Computed properties of Fe2Co3PdNi2 (Cmmm)

The starting structure is that of Ni3Fe (Pm-3m), with 1/2 of the Ni replaced by Co and 1/6 of the Ni replaced by Pd in one ordered arrangement.

Method
PBEsol: plane-wave DFT (VASP), gave the structure
HSE06: hybrid DFT (our DFT code), at the PBEsol geometry

Computing times, on virtual CPUs of a shared AMD EPYC server
Method | k-points | One run
PBEsol (VASP) | 7×7×10 | not given
MS0 (VASP) | 7×7×10 | not given
r2SCAN (our DFT code) | 7×7×10 | 1.7 min on 1 CPU
HSE06 (our DFT code) | 6×6×8 | 98 s on 8 CPUs
HISS (our DFT code) | 6×6×8 | 94 s on 8 CPUs
PBEsol+DMFT (w2dynamics) | 12×8×8 | not given
One run is the wall time to compute the 8-atom cell from scratch, at fixed geometry with those k-points, plus any analysis of its bands, orbitals and charges, which differs between methods. DMFT's k-points and times are for primitive cells, which can have fewer atoms, and one run covers its bands and all the iterations of its loop.

The anisotropy is the energy with the spins across an axis, as a mean over such directions, less that with them along it. Here that axis is the orthorhombic axis of 7.17 Å. It is the spin-orbit part alone, with no dipolar or shape energy, for a perfectly ordered crystal at 0 K, from the magnetic force theorem on a finer k-mesh than the one listed (in the first method, 13×13×18). In tests on 17 metals, PBEsol gave the measured sign for 16, but came within a factor of two for only 10. HSE06 tends to make a metal's bands too wide and its moments too large, so a GGA is often nearer to measurement. Bulk Fe2Co3PdNi2 was computed with parallel spins. At its relaxed geometry under PBEsol, one antiparallel start ends about 75 meV per magnetic atom higher, and no other order was tried.

Properties
Property | Method and value
Formation energy (eV/atom) | PBEsol gives −0.005
Spin moment per atom (μB) | PBEsol gives 1.48, HSE06 gives 1.69
Volume per atom (Å³) | PBEsol gives 11.18
Magnetocrystalline anisotropy (positive for an easy axis), in meV/atom | PBEsol gives 0.011

It has no band gap in PBEsol. It has none in HSE06 or HISS either. Dynamical mean-field theory (PBEsol+DMFT in w2dynamics; U = 7.3 eV and J = 0.88 eV on Co d; U = 6.6 eV and J = 0.82 eV on Fe d; U = 8.5 eV and J = 0.93 eV on Ni d; U = 5.1 eV and J = 0.7 eV on Pd d) describes the paramagnet at 600 K. Such results depend on U and J. The paramagnet is a bad metal, in which d electrons of Fe scatter too strongly to form quasiparticles, so it has no mass enhancement. It has unscreened d moments of up to 2.4 μB.

Stability
At 0 K, PBEsol in our DFT code finds no imaginary vibration at the zone centre.

Structure
The crystal is orthorhombic (Cmmm). Its primitive cell in JSON:
{"lattice_angstrom": [[3.5829, -3.5666, 0.0], [3.5829, 3.5666, 0.0], [0.0, 0.0, 3.4994]], "species": ["Fe", "Fe", "Co", "Co", "Co", "Ni", "Ni", "Pd"], "fractional": [[0.0, 0.5, 0.0], [0.5, 0.0, 0.0], [0.2598, 0.2598, 0.5], [0.5, 0.5, 0.0], [0.7402, 0.7402, 0.5], [0.7448, 0.2552, 0.5], [0.2552, 0.7448, 0.5], [0.0, 0.0, 0.0]]}